Relaxed structures: TaNb3O8

Biaxial strain was applied to TaNb3O8 in the (001) plane. Positive strain is tensile. Indices refer to the conventional cell of the ordered crystal (Pmmm). On the tetragonal axes of the simpler crystal in which Nb and Ta aren't told apart, (001) is of the type {110}. The atoms and the rest of the lattice relaxed, so that the only stress is the imposed one.

TaNb3O8 (Pmmm), +0.5% biaxial strain in the (001) plane, relaxed in r2SCAN (VASP):
{"group": "Pmmm", "cell": {"a": 2.913, "b": 6.977, "c": 7.016}, "sites": [["Nb", "1a", 0, 0, 0], ["Nb", "1f", 0.5, 0.5, 0], ["Nb", "1g", 0, 0.5, 0.5], ["O", "2o", 0.5, 0.2117, 0], ["O", "2p", 0.5, 0.285, 0.5], ["O", "2q", 0, 0, 0.2918], ["O", "2r", 0, 0.5, 0.2133], ["Ta", "1d", 0.5, 0, 0.5]]}

TaNb3O8 (Pmmm), +0.5% biaxial strain in the (001) plane, relaxed in PBEsol (VASP):
{"group": "Pmmm", "cell": {"a": 2.902, "b": 6.948, "c": 6.995}, "sites": [["Nb", "1a", 0, 0, 0], ["Nb", "1f", 0.5, 0.5, 0], ["Nb", "1g", 0, 0.5, 0.5], ["O", "2o", 0.5, 0.2101, 0], ["O", "2p", 0.5, 0.2874, 0.5], ["O", "2q", 0, 0, 0.2926], ["O", "2r", 0, 0.5, 0.2116], ["Ta", "1d", 0.5, 0, 0.5]]}

TaNb3O8 (Pmmm), +1% biaxial strain in the (001) plane, relaxed in r2SCAN (VASP):
{"group": "Pmmm", "cell": {"a": 2.927, "b": 6.961, "c": 7.051}, "sites": [["Nb", "1a", 0, 0, 0], ["Nb", "1f", 0.5, 0.5, 0], ["Nb", "1g", 0, 0.5, 0.5], ["O", "2o", 0.5, 0.211, 0], ["O", "2p", 0.5, 0.2857, 0.5], ["O", "2q", 0, 0, 0.2925], ["O", "2r", 0, 0.5, 0.2132], ["Ta", "1d", 0.5, 0, 0.5]]}

TaNb3O8 (Pmmm), +1% biaxial strain in the (001) plane, relaxed in PBEsol (VASP):
{"group": "Pmmm", "cell": {"a": 2.917, "b": 6.935, "c": 7.03}, "sites": [["Nb", "1a", 0, 0, 0], ["Nb", "1f", 0.5, 0.5, 0], ["Nb", "1g", 0, 0.5, 0.5], ["O", "2o", 0.5, 0.2096, 0], ["O", "2p", 0.5, 0.288, 0.5], ["O", "2q", 0, 0, 0.2933], ["O", "2r", 0, 0.5, 0.2113], ["Ta", "1d", 0.5, 0, 0.5]]}

TaNb3O8 (Pmmm), +1.5% biaxial strain in the (001) plane, relaxed in r2SCAN (VASP):
{"group": "Pmmm", "cell": {"a": 2.942, "b": 6.946, "c": 7.086}, "sites": [["Nb", "1a", 0, 0, 0], ["Nb", "1f", 0.5, 0.5, 0], ["Nb", "1g", 0, 0.5, 0.5], ["O", "2o", 0.5, 0.2102, 0], ["O", "2p", 0.5, 0.2865, 0.5], ["O", "2q", 0, 0, 0.2933], ["O", "2r", 0, 0.5, 0.213], ["Ta", "1d", 0.5, 0, 0.5]]}

TaNb3O8 (Pmmm), +1.5% biaxial strain in the (001) plane, relaxed in PBEsol (VASP):
{"group": "Pmmm", "cell": {"a": 2.931, "b": 6.921, "c": 7.064}, "sites": [["Nb", "1a", 0, 0, 0], ["Nb", "1f", 0.5, 0.5, 0], ["Nb", "1g", 0, 0.5, 0.5], ["O", "2o", 0.5, 0.209, 0], ["O", "2p", 0.5, 0.2886, 0.5], ["O", "2q", 0, 0, 0.2941], ["O", "2r", 0, 0.5, 0.211], ["Ta", "1d", 0.5, 0, 0.5]]}

TaNb3O8 (Pmmm), +1.5% biaxial strain in the (001) plane, other dimensions held, relaxed in r2SCAN (VASP):
{"group": "Pmmm", "cell": {"a": 2.942, "b": 6.992, "c": 7.086}, "sites": [["Nb", "1a", 0, 0, 0], ["Nb", "1f", 0.5, 0.5, 0], ["Nb", "1g", 0, 0.5, 0.5], ["O", "2o", 0.5, 0.2105, 0], ["O", "2p", 0.5, 0.2858, 0.5], ["O", "2q", 0, 0, 0.2936], ["O", "2r", 0, 0.5, 0.2127], ["Ta", "1d", 0.5, 0, 0.5]]}

TaNb3O8 (Pmmm), +1.5% biaxial strain in the (001) plane, other dimensions held, relaxed in PBEsol (VASP):
{"group": "Pmmm", "cell": {"a": 2.931, "b": 6.962, "c": 7.064}, "sites": [["Nb", "1a", 0, 0, 0], ["Nb", "1f", 0.5, 0.5, 0], ["Nb", "1g", 0, 0.5, 0.5], ["O", "2o", 0.5, 0.2091, 0], ["O", "2p", 0.5, 0.2883, 0.5], ["O", "2q", 0, 0, 0.2943], ["O", "2r", 0, 0.5, 0.2109], ["Ta", "1d", 0.5, 0, 0.5]]}
